IrCu2Al3 (P4/mmm)

This crystal was derived from IrNi2Al3 (P4/mmm; itself made from NiAl by substitution) by replacing Ni by Cu.

The geometry is from PBEsol (VASP, 500 eV cutoff) under symmetry constraints. Values from the machine-learned potential MACE-MPA-0 follow a separate relaxation.

Computing times, on virtual CPUs of a shared server
Method | k-points | One run
PBEsol (VASP) | 14×14×5 | 2.1 min on 1 CPU
r2SCAN (VASP) | 14×14×5 | 6.5 min on 2 CPUs
MACE-MPA-0 | n/a | under 1 s on 1 CPU
One run is the wall time to compute the 6-atom cell from scratch, at fixed geometry with those k-points, plus any analysis of its bands, orbitals and charges, which differs between methods.

The plasma energy is the unscreened one, from the bands' slopes on the Fermi surface, which was sampled on a fine grid of its own, and not on the k-mesh. It is not the plasmon's energy, which is shifted by transitions between bands. Among metals that have been measured, Drude fits to optical data mostly come within 10% of such values for simple and noble metals. They are up to about 40% lower for transition metals and their compounds, and lower still for strongly correlated ones. The mean over directions is a root mean square. Spin-orbit coupling can matter with Ir: in tests on metals with 5d elements, it lowered the plasma energy by 5% typically and 17% at most. The product ρλ of resistivity and mean free path follows from the Fermi surface alone, which was sampled on a fine grid of its own, and not on the k-mesh. It assumes one mean free path λ for all electrons, and gives neither ρ nor λ by itself. The smaller it is, the less resistivity a thin film's or wire's surfaces add. As a guide to real films it is rough: among metals that have been measured, fits to resistivity against thickness match it for some, and are larger for most, at times tenfold. The mean over directions is a harmonic one. Spin-orbit coupling can matter with Ir: in tests on W and Pt, it raised ρλ by 10 to 25%.

The crystal is tetragonal, P4/mmm (No. 123), with a = 3.006 Å, c = 8.690 Å. Its sites are Al 2h (1/2, 1/2, 0.170), 1d (1/2, 1/2, 1/2); Cu 2g (0, 0, 0.337); Ir 1a (0, 0, 0).

At 0 K, MACE-MPA-0 finds it unstable, with imaginary vibration in a supercell of 24 atoms (down to 43i cm⁻¹).

Property | Method and value
Formation energy (eV/atom) | PBEsol gives −0.443, MACE-MPA-0 gives −0.449
Volume per atom (Å³) | PBEsol gives 13.09, MACE-MPA-0 gives 13.27
Drude plasma energy (mean over directions), in eV | PBEsol gives 5.74
Resistivity times mean free path, ρλ (mean over directions), in 10⁻¹⁶ Ω m² | PBEsol gives 11.4

It has no band gap in PBEsol.